Orthorhombic CdCoVO4 from first principles

The starting structure is that of CdCo2O4 (Pmmn), with the Co on one of its sites replaced by V.

VASP relaxed the atoms and the lattice in PBE+U, with PBE PAW potentials (O, V_pv, Co, Cd), a 520 eV cutoff, Gaussian smearing of 0.05 eV, U = 3.25 eV on V d, U = 3.32 eV on Co d and 4×2×5 k-points along the computed cell's own vectors. r2SCAN was run once at that geometry, with no U, from the same starting spins. The spins are collinear and spin–orbit coupling is left out, so no moment has an orbital part. An atom's moment is the part within a sphere round it, so the atoms' moments needn't add up to the cell's. In a test, such moments on V to Ni lay typically 0.2 to 0.4 μB from measured ordered moments. In a test, a search of spin orders like the one below ended with antiparallel spins for three in four known antiferromagnets, and with parallel ones for seven in eight ferromagnets.

Computing times, on virtual CPUs of a shared Intel Xeon server
Method | k-points | Work | Runs | Total CPU time
PBE+U (VASP) | 4×2×5 | 1 cell of 28 atoms, relaxed | 13 | 30 h
r2SCAN (VASP) | 4×2×5 | 1 cell of 28 atoms, fixed geometry | 1 | 8.6 h
A total includes any relaxation, mostly from another method's geometry, and further runs for band edges, spin states, other properties or references, whose cells and meshes can differ.

The PBE+U formation energy is against the pure elements, each relaxed by the same method but with no U on V or Co. It includes the fitted corrections of Wang et al. (2021) that the Materials Project uses: −0.687 eV for each O, −1.700 eV for each V and −1.638 eV for each Co. In a test on known compounds, such values lay typically 0.05 eV per atom from measured enthalpies, and over 0.18 in one case of ten. It doesn't show whether the crystal is stable against other compounds.

Property | Method and value
Net spin moment of the 28-atom cell | PBE+U gives 16.00 μB, r2SCAN gives 16.00 μB
Formation energy | PBE+U gives −1.779 eV/atom
Volume | PBE+U gives 12.28 Å³ per atom

In PBE+U the state given has parallel spins, and a gap at the computed k-points. Its spins started with sizes of 3 μB on V and 4 μB on Co. The crystal was first relaxed from a start with parallel spins, and two other patterns of signs were then tried at that geometry. The first state is the one given. The nearest other had antiparallel spins that cancel, and lay within 1 meV per atom of Co or V of it, above or below. So small a difference leaves the true order open. The same was done from low starting moments on Co, which ended 58 meV per atom higher, with no moment on Co. The relaxation kept the symmetry of the atoms and their starting spins. Any distortions of under 0.02 Å were then averaged out.

The crystal is orthorhombic, Pmmn (No. 59, origin choice 1), with a = 6.032 Å, b = 11.022 Å, c = 5.173 Å. These and the sites are of the conventional cell, and the computed one has 28 atoms.

Element | Site | Position | Spin moment in PBE+U (μB) | Spin moment in r2SCAN (μB)
O | 8g | 0.2527, 0.3550, 0.1482 | 0.04 | 0.07
O | 4e | 0, 0.1515, 0.3250 | 0.00 | 0.01
O | 4e | 0, 0.3336, 0.7047 | 0.03 | 0.04
V | 4e | 0, 0.2369, 0.0153 | 1.11 | 1.09
Co | 4d | 1/4, 1/4, 1/2 | 2.67 | 2.60
Cd | 2b | 1/2, 0, 0.0449 | 0.02 | 0.02
Cd | 2a | 0, 0, 0.6450 | 0.00 | 0.00